Cu3Sn2S2 (R-3m)

This crystal was modelled from Pd3Sn2S2 (R-3m) by replacing Pd by Cu.

Method
We optimised the atoms and lattice with plane-wave r2SCAN in our DFT code, keeping the symmetry. For comparison we relaxed it with the hybrid HSE06 (our DFT code), PBEsol (our DFT code) and the machine-learned potential PET-OMat-S.

Computing times, on virtual CPUs of a shared AMD EPYC server
Method | k-points | One run
r2SCAN (our DFT code) | 7×7×7 | 46 s on 1 CPU
r2SCAN (VASP) | 7×7×7 | not given
PBEsol (our DFT code) | 7×7×7 | 25 s on 1 CPU
r2SCAN+D3(BJ) (our DFT code) | 7×7×7 | 26 s on 1 CPU
HSE06 (our DFT code) | 7×7×7 | 49 s on 6 CPUs
PET-OMat-S | n/a | under 1 s on 1 CPU
One run is the wall time to compute the 7-atom cell from scratch, at fixed geometry with those k-points, plus any analysis of its bands, orbitals and charges, which differs between methods.

The formation energy's elemental references include the S8 molecule. HSE06 tends to make a metal's bands too wide and its moments too large, so a GGA is often nearer to measurement. The density of states is a broadened average over interpolated bands, and can be 20% or more from the value at the Fermi level itself.

Structure
The crystal is trigonal (R-3m). Its primitive cell in POSCAR format:
Cu3Sn2S2
1.0
2.8151 1.6253 4.5384
-2.8151 1.6253 4.5384
0 -3.2506 4.5384
S Cu Sn
2 3 2
Direct
0.2855 0.2855 0.2855
0.7145 0.7145 0.7145
0 0 0.5
0.5 0 0
0 0.5 0
0 0 0
0.5 0.5 0.5

Stability
At 0 K, PBEsol finds a vibration that is very soft or unstable.

Properties
Formation energy (eV/atom): r2SCAN gives −0.064, HSE06 gives −0.043, PBEsol gives −0.117, PET-OMat-S gives −0.086
Volume per atom (Å³): r2SCAN gives 17.80, HSE06 gives 17.86, PBEsol gives 17.15, PET-OMat-S gives 18.44
Bulk modulus (GPa): PBEsol gives 64, PET-OMat-S gives 41
Density of states at E_F (states/eV per atom): r2SCAN gives 0.43, HSE06 gives 0.36, PBEsol gives 0.43
Shear modulus (GPa): PBEsol gives 25, PET-OMat-S gives 17
Debye temperature from elasticity (K): PBEsol gives 246, PET-OMat-S gives 208
Highest phonon at Γ (cm⁻¹): PBEsol gives 307, PET-OMat-S gives 316

It has no band gap in r2SCAN. It has none in HSE06 either.